Relaxed structures: MgZn3O4

One point defect at a time was put into strained MgZn3O4: Mg vacancy; Mg interstitial. The perfect cell has 32 atoms. Its lattice was held, and the atoms relaxed.

MgZn3O4 (P3m1), under -2% of biaxial strain in the (0001) plane, relaxed in PBEsol (VASP):
{"group": "P3m1", "cell": {"a": 3.186, "c": 10.575}, "sites": [["Mg", "1a", 0, 0, 0.7506], ["O", "1a", 0, 0, 0.0611], ["O", "1a", 0, 0, 0.5641], ["O", "1c", "2/3", "1/3", 0.3118], ["O", "1c", "2/3", "1/3", 0.8103], ["Zn", "1a", 0, 0, 0.2474], ["Zn", "1c", "2/3", "1/3", 0.498], ["Zn", "1c", "2/3", "1/3", 0.9961]]}

A neutral Mg vacancy in MgZn3O4 (P3m1), under -2% of biaxial strain in the (0001) plane, 32-atom cell, spin-polarized, relaxed in PBEsol (VASP):
{"group": "P3m1", "cell": {"a": 6.373, "c": 10.575}, "sites": [["Mg", "3d", 0.0044, 0.5022, 0.2517], ["O", "1a", 0, 0, 0.4537], ["O", "1a", 0, 0, 0.934], ["O", "1b", "1/3", "2/3", 0.1899], ["O", "1b", "1/3", "2/3", 0.6886], ["O", "3d", 0.0003, 0.5001, 0.4387], ["O", "3d", 0.0005, 0.5003, 0.9374], ["O", "3d", 0.3361, 0.168, 0.6881], ["O", "3d", 0.3595, 0.1798, 0.1827], ["Zn", "1a", 0, 0, 0.7475], ["Zn", "1b", "1/3", "2/3", 0.0052], ["Zn", "1b", "1/3", "2/3", 0.5032], ["Zn", "3d", 0.3289, 0.1645, 0.0053], ["Zn", "3d", 0.3317, 0.1658, 0.4999], ["Zn", "3d", 0.5001, 0.0002, 0.7531]]}

A neutral Mg interstitial in MgZn3O4 (P3m1), under -2% of biaxial strain in the (0001) plane, 32-atom cell, relaxed in PBEsol (VASP):
33
Lattice="-3.1863 5.5188 0 -3.1863 -5.5188 0 0 0 10.5752" pbc="T T T"
Zn -1.55 0.847 0.166
Zn -4.737 0.869 0.186
O -3.058 -1.925 1.854
O -3.229 3.594 1.854
O -1.55 0.821 2.14
O -4.737 0.87 2.107
Mg -4.737 -2.749 2.383
Mg -4.737 2.708 2.632
Mg -6.255 -0.177 2.814
Mg -3.218 -0.177 2.814
O -4.737 -1.351 3.757
O -1.55 -2.649 4.681
O -2.942 0.067 4.871
O -0.159 0.067 4.871
Zn -3.484 -2.079 5.094
Zn -2.803 3.439 5.094
Zn -1.55 1.412 5.206
Zn -4.737 0.845 5.288
Mg -1.55 -0.864 6.102
O -3.067 -1.797 7.193
O -3.22 3.722 7.193
O -1.55 0.79 7.332
O -4.737 0.866 7.266
Zn -4.737 -2.795 7.829
Zn -4.737 2.655 7.969
Zn -6.265 0.021 8.093
Zn -3.208 0.021 8.093
O -1.55 2.662 9.822
O -4.737 2.638 9.874
O -6.32 -0.031 10.002
O -3.153 -0.031 10.002
Zn -3.131 -1.922 10.521
Zn -3.156 3.597 10.521
